Relaxed structures: K2BeO2

In K2BeO2, one O atom in 16 (next to 1 Be) was replaced by N or Cl. All runs used one cell of 40 atoms, in which the atoms and the lattice relaxed.

N substituting for O (next to 1 Be) in K2BeO2 (P21/c), 1 in 16, spin-polarized, relaxed in PBEsol:
40
Lattice="7.0209 5.7241 -0.0356 -7.0768 5.7929 0.0705 -0.0894 5.7828 7.8835" pbc="T T T"
Be 4.305 5.289 0.14
Be -2.672 5.265 0.203
O -1.362 4.574 0.431
N -1.394 10.324 0.451
O 2.868 4.956 0.701
O -4.122 4.967 0.777
K -1.03 1.988 0.93
K -1.022 7.693 0.916
K 0.642 5.395 2.025
K -4.266 8.35 2.018
K 2.754 8.296 1.967
K 0.7 11.194 2.075
K -2.57 4.887 3.072
K -2.577 10.702 3.116
O 0.506 7.808 3.272
O -6.526 7.867 3.318
O 4.794 7.479 3.513
O -2.265 7.463 3.555
Be 6.112 8.156 3.734
Be -0.959 8.158 3.785
Be 0.814 9.124 4.131
Be -6.207 9.182 4.172
O 2.119 9.819 4.365
O -4.891 9.854 4.406
O 6.43 9.484 4.566
O -0.647 9.465 4.657
K 2.436 6.637 4.835
K 2.427 12.404 4.842
K -0.806 6.117 5.879
K 4.168 8.939 5.877
K -0.813 11.864 5.919
K -2.888 9.014 5.955
K 0.91 9.519 6.989
K 0.918 15.294 6.994
O -3.076 12.342 7.197
O 3.939 12.384 7.18
O 1.232 6.927 7.457
O 1.17 12.727 7.467
Be 2.472 12.051 7.714
Be -4.529 12.041 7.769

Cl substituting for O (next to 1 Be) in K2BeO2 (P21/c), 1 in 16, relaxed in PBEsol:
40
Lattice="7.1478 5.8205 -0.1434 -7.258 5.9585 0.3221 -0.3166 6.0129 8.2225" pbc="T T T"
Be 4.049 5.408 -0.01
Be -2.737 5.364 0.264
O -1.39 4.764 0.551
O 2.791 5.141 0.786
Cl -1.4 10.572 0.844
O -4.131 5.203 0.998
K -1.306 2.222 1.06
K -1.12 7.637 1.197
K 0.626 5.403 2.107
K 2.525 8.611 2.175
K 0.964 11.773 2.235
K -4.334 8.772 2.554
K -2.659 5.051 3.234
O 4.844 7.868 3.413
O 0.259 8.045 3.504
O -6.761 8.26 3.585
K -2.715 11.291 3.613
Be 6.205 8.42 3.743
O -2.46 7.617 4.043
Be -1.166 8.387 4.113
Be 0.603 9.417 4.281
O 1.937 10.112 4.383
Be -6.408 9.458 4.581
O 6.56 9.632 4.735
O -5.078 10.122 4.78
O -0.82 9.728 4.941
K 2.041 6.682 5.024
K 2.364 12.592 5.131
K 4.097 8.913 5.717
K -1.096 6.295 6.137
K -3.072 9.276 6.235
K -0.944 12.116 6.521
K 0.88 9.537 7.238
K 0.899 15.699 7.305
O -3.409 12.518 7.416
O 1.079 6.978 7.543
O 3.591 12.77 7.518
O 0.843 13.268 8.149
Be -4.814 12.377 8.172
Be 2.125 12.541 8.208
